Trigonal In2Al2N3Sb from first principles

This crystal was built from In2Al2P3Sb (R3m; itself made from InP by substitution) by replacing P by N.

How was it computed?
We optimised the atoms and lattice with plane-wave r2SCAN in VASP, keeping the symmetry. For comparison we relaxed it with PBEsol (VASP) and the machine-learned potential PET-OMat-S.

Computing times, on virtual CPUs of a shared Intel Xeon server
Method | k-points | One run
r2SCAN (VASP) | 11×11×11 | 4.6 min on 4 CPUs
PBEsol (VASP) | 11×11×11 | 2.2 min on 2 CPUs
OFR2 (VASP) | 11×11×11 | 8.1 min on 2 CPUs
HSE06 (VASP) | 6×6×6 | 32 min on 16 CPUs
PET-OMat-S | n/a | under 1 s on 1 CPU
One run is the wall time to compute the 8-atom cell from scratch, at fixed geometry with those k-points, plus any analysis of its bands, orbitals and charges, which differs between methods.

An atom moved by 1.1 Å as the cell relaxed, so its bonds may not be those that it was built with. The cell's proportions changed by 35% as it relaxed. A machine-learned potential finds that this structure, once disturbed, distorts and gains at least 6 meV per atom. The density of states is a broadened average over interpolated bands, and can be 20% or more from the value at the Fermi level itself.

What does the calculation predict?
Property | Method and value
Formation energy (eV/atom) | r2SCAN gives −0.597, PBEsol gives −0.509, PET-OMat-S gives −0.459
Volume per atom (Å³) | r2SCAN gives 16.57, PBEsol gives 16.17, PET-OMat-S gives 16.93
Density of states at E_F (states/eV per atom) | r2SCAN gives 0.17, PBEsol gives 0.18

It has no band gap in r2SCAN, and the states at the Fermi level are mainly Sb p, In p and In s.

What is known of its stability?
At 0 K, PET-OMat-S finds it unstable against strain.

Where are the atoms?
data_In2Al2N3Sb
_symmetry_space_group_name_H-M 'R3m'
_symmetry_Int_Tables_number 160
_cell_length_a 3.225
_cell_length_b 3.225
_cell_length_c 44.172
_cell_angle_alpha 90
_cell_angle_beta 90
_cell_angle_gamma 120
loop_
_atom_site_label
_atom_site_fract_x
_atom_site_fract_y
_atom_site_fract_z
Al1 0 0 0.9748
Al2 0 0 0.5158
N1 0 0 0.837
N2 0 0 0.5582
N3 0 0 0.2955
In1 0 0 0.7862
In2 0 0 0.2455
Sb1 0 0 0.0369